SrScCuSSe2 (Cmcm)

This crystal was modelled from BaScCuSSe2 (Cmcm) by replacing Ba by Sr.

How was it computed?
The geometry is from r2SCAN (our DFT code, 500 eV cutoff) under symmetry constraints. Single-point runs followed with the hybrid HSE06 (our DFT code).

Computing times, on virtual CPUs of a shared AMD EPYC server
Method | k-points | One run
r2SCAN (our DFT code) | 7×7×3 | 95 s on 1 CPU
TASK (GPAW) | 7×7×3 | not given
HSE06 (our DFT code) | 4×4×2 | 72 s on 2 CPUs
HISS (our DFT code) | 4×4×2 | 86 s on 2 CPUs
One run is the wall time to compute the 12-atom cell from scratch, at fixed geometry with those k-points, plus any analysis of its bands, orbitals and charges, which differs between methods.

The formation energy's elemental references include the S8 molecule. For the thermal conductivity, force constants were fitted to randomly displaced supercells, with k-meshes of their own, for the phonons' Boltzmann equation with three-phonon, four-phonon and isotope scattering. The crystal is perfect, ordered and at its 0 K volume, and conduction and scattering by electrons are left out. With r2SCAN or PBEsol, half of about 90 measured crystals came within a fifth and nine in ten within a factor of 2, not counting the softest and most anharmonic, for which no value is given. Heat that tunnels between modes is added, by Wigner's formula. A random alloy can conduct several times less than an ordered one, and tens of times less if its masses differ widely. A learned potential lacks long-range dipole forces, and is typically 10 to 25% from DFT.

Where are the atoms?
The crystal is orthorhombic (Cmcm). Its primitive cell in fractional coordinates:
a, b, c = 6.929, 6.929, 9.916 Å; α, β, γ = 90°, 90°, 147.01°
S 0.0682 0.9318 0.25
S 0.9318 0.0682 0.75
Sc 0 0 0
Sc 0 0 0.5
Cu 0.4746 0.5254 0.25
Cu 0.5254 0.4746 0.75
Se 0.6366 0.3634 0.5564
Se 0.3634 0.6366 0.4436
Se 0.3634 0.6366 0.0564
Se 0.6366 0.3634 0.9436
Sr 0.7395 0.2605 0.25
Sr 0.2605 0.7395 0.75

What is known of its stability?
At 0 K, r2SCAN finds no imaginary vibration at the zone centre.

What does the calculation predict?
Band gap (eV): r2SCAN gives 0.97, HSE06 gives 1.62
Formation energy (eV/atom): r2SCAN gives −1.774
Volume per atom (Å³): r2SCAN gives 21.60
Mean lattice thermal conductivity at 300 K (W/(m K)): r2SCAN gives 3.00

In r2SCAN the gap is indirect; the valence edge is mainly Se p, Cu d and S p; the conduction edge is mainly Sc d.